Relaxed structures: AuGa2

In AuGa2, every Ga atom was replaced by Al, In or Sb. Each began in the structure of AuGa2, and the atoms and the lattice relaxed within its symmetry.

AuGa2 (Fm-3m), relaxed in optB88-vdW (VASP):
{"group": "Fm-3m", "cell": {"a": 6.215}, "sites": [["Au", "4a", 0, 0, 0], ["Ga", "8c", 0.25, 0.25, 0.25]]}

AuGa2 (Fm-3m), relaxed in r2SCAN+D4 (VASP):
{"group": "Fm-3m", "cell": {"a": 6.073}, "sites": [["Au", "4a", 0, 0, 0], ["Ga", "8c", 0.25, 0.25, 0.25]]}

AuAl2 (Fm-3m), relaxed in optB88-vdW (VASP):
{"group": "Fm-3m", "cell": {"a": 6.055}, "sites": [["Al", "8c", 0.25, 0.25, 0.25], ["Au", "4a", 0, 0, 0]]}

AuAl2 (Fm-3m), relaxed in r2SCAN+D4 (VASP):
{"group": "Fm-3m", "cell": {"a": 5.987}, "sites": [["Al", "8c", 0.25, 0.25, 0.25], ["Au", "4a", 0, 0, 0]]}

AuIn2 (Fm-3m), relaxed in r2SCAN+D4 (VASP):
{"group": "Fm-3m", "cell": {"a": 6.549}, "sites": [["Au", "4a", 0, 0, 0], ["In", "8c", 0.25, 0.25, 0.25]]}

AuSb2 (Fm-3m), unstable to distortion according to a learned potential, relaxed in optB88-vdW (VASP):
{"group": "Fm-3m", "cell": {"a": 6.893}, "sites": [["Au", "4a", 0, 0, 0], ["Sb", "8c", 0.25, 0.25, 0.25]]}

AuSb2 (Fm-3m), unstable to distortion according to a learned potential, relaxed in r2SCAN+D4 (VASP):
{"group": "Fm-3m", "cell": {"a": 6.806}, "sites": [["Au", "4a", 0, 0, 0], ["Sb", "8c", 0.25, 0.25, 0.25]]}

AuSb2 (Fm-3m), unstable to distortion according to a learned potential, relaxed in LDA (SIESTA):
{"group": "Fm-3m", "cell": {"a": 6.752}, "sites": [["Au", "4a", 0, 0, 0], ["Sb", "8c", 0.25, 0.25, 0.25]]}

AuAl2 (Fm-3m), held on the lattice of AuGa2, relaxed in optB88-vdW (VASP):
{"group": "Fm-3m", "cell": {"a": 6.215}, "sites": [["Al", "8c", 0.25, 0.25, 0.25], ["Au", "4a", 0, 0, 0]]}

AuAl2 (Fm-3m), held on the lattice of AuGa2, relaxed in r2SCAN+D4 (VASP):
{"group": "Fm-3m", "cell": {"a": 6.073}, "sites": [["Al", "8c", 0.25, 0.25, 0.25], ["Au", "4a", 0, 0, 0]]}
